Computed properties of InRh2Si (P4/mmm)

InRh2Si was built from MgRh2Si (P4/mmm) by replacing Mg by In.

r2SCAN: meta-GGA DFT (our DFT code), gave the structure
PBEsol: plane-wave DFT (our DFT code), relaxed for itself

Computing times, on virtual CPUs of a shared AMD EPYC server
Method | k-points | One run
r2SCAN (our DFT code) | 13×13×6 | 41 s on 1 CPU
PBEsol (our DFT code) | 13×13×6 | 21 s on 1 CPU
rSCAN (GPAW) | 13×13×6 | not given
HSE06 (our DFT code) | 11×11×5 | 36 s on 4 CPUs
HSE12s (our DFT code) | 11×11×5 | 39 s on 4 CPUs
One run is the wall time to compute the 4-atom cell from scratch, at fixed geometry with those k-points, plus any analysis of its bands, orbitals and charges, which differs between methods.

The plasma energy is the unscreened one, from the bands' slopes on the Fermi surface, which was sampled on a fine grid of its own, and not on the k-mesh. It is not the plasmon's energy, which is shifted by transitions between bands. Among metals that have been measured, Drude fits to optical data mostly come within 10% of such values for simple and noble metals. They are up to about 40% lower for transition metals and their compounds, and lower still for strongly correlated ones. The mean over directions is a root mean square. The resistivity is only the part that phonons cause in a perfect, ordered crystal, by the Boltzmann equation with harmonic phonons and no thermal expansion. In tests, half of 74 compounds measured 1.1 to 2 times r2SCAN's value, or 1.2 to 2.1 times PBEsol's, in part from their defects. A quarter measured more, carbides often several times as much, and a few about a third less than was computed. The mean over directions is the inverse of the mean conductivity, and is near a polycrystal's value.

The crystal is tetragonal (P4/mmm). Its primitive cell in POSCAR format:
InRh2Si
1.0
2.8949 0 0
0 2.8949 0
0 0 6.9729
In Si Rh
1 1 2
Direct
0 0 0
0 0 0.5
0.5 0.5 0.2975
0.5 0.5 0.7025

At 0 K, r2SCAN finds no imaginary vibration in a supercell of 200 atoms.

Property | Method and value
Formation energy (eV/atom) | r2SCAN gives −0.663, PBEsol gives −0.666
Volume per atom (Å³) | r2SCAN gives 14.61, PBEsol gives 14.45
Resistivity from phonons at 300 K (mean over directions), in μΩ cm | r2SCAN gives 12.4, PBEsol gives 14.2
Drude plasma energy (mean over directions), in eV | r2SCAN gives 5.27, PBEsol gives 5.15

It has no band gap in r2SCAN. It has none in HSE06 or HSE12s either. Local-orbital optB88-vdW in the program CP2K has no result, as it failed a test of convergence.